LaYRu6Sn4 (P6/mmm)

The starting structure is that of YRu3Si2 (P6/mmm), with half of the Y replaced by La and Si replaced by Sn in one ordered arrangement.

How was it computed?
PBEsol: plane-wave DFT (VASP), gave the structure
MACE-MPA-0: machine-learned potential, relaxed for itself
r2SCAN: meta-GGA DFT (VASP), at the PBEsol geometry

Computing times, on virtual CPUs of a shared server
Method | k-points | One run
PBEsol (VASP) | 7×7×4 | 2.3 min on 16 CPUs
r2SCAN (VASP) | 7×7×4 | 7 min on 8 CPUs
MACE-MPA-0 | n/a | under 1 s on 1 CPU
One run is the wall time to compute the 12-atom cell from scratch, at fixed geometry with those k-points, plus any analysis of its bands, orbitals and charges, which differs between methods.

A machine-learned potential finds that this structure, once disturbed, distorts and gains at least 52 meV per atom. The density of states is a broadened average over interpolated bands, and can be 20% or more from the value at the Fermi level itself. The spins were started parallel, and another order may lie lower. The k-mesh alone can make changes of about 3% in the density of states, so its trend here is hardly resolved.

Where are the atoms?
The crystal is hexagonal (P6/mmm). Its primitive cell in POSCAR format:
LaYRu6Sn4
1.0
5.6863 0 0
-2.8432 4.9245 0
0 0 8.2735
Y Ru Sn La
1 6 4 1
Direct
0 0 0
0.5 0.5 0.2492
0.5 0 0.2492
0 0.5 0.2492
0.5 0.5 0.7508
0.5 0 0.7508
0 0.5 0.7508
0.6667 0.3333 0
0.3333 0.6667 0
0.6667 0.3333 0.5
0.3333 0.6667 0.5
0 0 0.5

What does the calculation predict?
Property | PBEsol | MACE-MPA-0 | r2SCAN
Formation energy (eV/atom) | −0.125 | −0.150 | n/a
Spin moment per atom (μB) | 0.11 | n/a | 0.26
Volume per atom (Å³) | 19.31 | 19.76 | n/a
Density of states within 0.4 eV of E_F (states/eV per atom) | 1.09 | n/a | 0.85

It has no band gap in PBEsol, and the states at the Fermi level are mainly Ru d.

What is known of its stability?
At 0 K, MACE-MPA-0 finds it unstable, with imaginary vibration at the zone centre (down to 82i cm⁻¹).